Relaxed structures: ScBP2

A uniaxial stress strained ScBP2 along [0001]. Positive strain is tensile. Indices refer to the conventional cell of the ordered crystal (P-3m1). The atoms and the rest of the lattice relaxed, so that the only stress is the imposed one.

ScBP2 (P-3m1), -1.5% uniaxial strain along [0001], relaxed in PBE+D3(BJ) (VASP):
{"group": "P-3m1", "cell": {"a": 3.228, "c": 12.157}, "sites": [["B", "2c", 0, 0, 0.4296], ["P", "2d", "1/3", "2/3", 0.06], ["P", "2d", "1/3", "2/3", 0.625], ["Sc", "2c", 0, 0, 0.2221]]}

ScBP2 (P-3m1), -0.75% uniaxial strain along [0001], relaxed in PBE+D3(BJ) (VASP):
{"group": "P-3m1", "cell": {"a": 3.223, "c": 12.25}, "sites": [["B", "2c", 0, 0, 0.4298], ["P", "2d", "1/3", "2/3", 0.0597], ["P", "2d", "1/3", "2/3", 0.6248], ["Sc", "2c", 0, 0, 0.222]]}

ScBP2 (P-3m1), +0.75% uniaxial strain along [0001], relaxed in PBE+D3(BJ) (VASP):
{"group": "P-3m1", "cell": {"a": 3.214, "c": 12.435}, "sites": [["B", "2c", 0, 0, 0.4302], ["P", "2d", "1/3", "2/3", 0.0591], ["P", "2d", "1/3", "2/3", 0.6244], ["Sc", "2c", 0, 0, 0.2218]]}

ScBP2 (P-3m1), +1.5% uniaxial strain along [0001], relaxed in PBE+D3(BJ) (VASP):
{"group": "P-3m1", "cell": {"a": 3.208, "c": 12.527}, "sites": [["B", "2c", 0, 0, 0.4304], ["P", "2d", "1/3", "2/3", 0.0588], ["P", "2d", "1/3", "2/3", 0.6241], ["Sc", "2c", 0, 0, 0.2217]]}

ScBP2 (P-3m1), +1.5% uniaxial strain along [0001], other dimensions held, relaxed in PBE+D3(BJ) (VASP):
{"group": "P-3m1", "cell": {"a": 3.218, "c": 12.527}, "sites": [["B", "2c", 0, 0, 0.4303], ["P", "2d", "1/3", "2/3", 0.0588], ["P", "2d", "1/3", "2/3", 0.6242], ["Sc", "2c", 0, 0, 0.2218]]}
